Relaxed structures: AuSbTe2

Films of AuSbTe2 with (11-20) faces were cut to different thicknesses. Each has the bulk's composition, and bare surfaces. The in-plane lattice was held at the bulk's, and all atoms relaxed.

The (11-20) surface of AuSbTe2 (R3m), 4.1 Å film, relaxed in PBE (VASP):
8
Lattice="7.5645 -0.043 0 -2.3399 6.9659 0 0 0 15.0733" pbc="T T F"
Te 3.837 2.332 6.28
Te 1.231 4.922 6.608
Sb 6.47 0.412 6.962
Au -1.089 6.181 7.309
Au 0.081 2.698 7.764
Sb 5.3 3.895 8.111
Te 2.401 1.439 8.466
Te 2.667 5.815 8.793

The (11-20) surface of AuSbTe2 (R3m), 6.2 Å film, relaxed in PBE (VASP):
12
Lattice="7.5645 -0.043 0 -2.3399 6.9659 0 0 0 17.1466" pbc="T T F"
Te 3.87 2.54 6.448
Te 0.828 4.249 6.392
Sb 6.724 0.895 6.73
Au -1.079 6.125 6.698
Te 2.51 0.985 8.573
Au 0.094 2.692 8.573
Sb 5.175 4.157 8.573
Te 2.884 6.087 8.573
Sb 6.724 0.895 10.417
Au -1.079 6.125 10.448
Te 3.87 2.54 10.698
Te 0.828 4.249 10.755

The (11-20) surface of AuSbTe2 (R3m), 8.3 Å film, relaxed in PBE (VASP):
16
Lattice="7.5645 -0.043 0 -2.3399 6.9659 0 0 0 19.22" pbc="T T F"
Te 0.647 3.668 5.364
Te 4.028 2.852 6.193
Sb 6.544 1.445 6.317
Au -0.133 5.596 6.947
Sb 5.06 4.306 8.437
Au -0.018 2.77 8.471
Te 2.742 6.362 8.488
Te 2.029 0.693 8.598
Te 0.859 4.176 10.622
Te 3.912 2.88 10.732
Au -1.188 6.253 10.749
Sb 6.23 0.823 10.783
Au 1.037 2.113 12.273
Sb 5.374 4.928 12.903
Te 2.858 6.335 13.027
Te 1.817 0.185 13.856
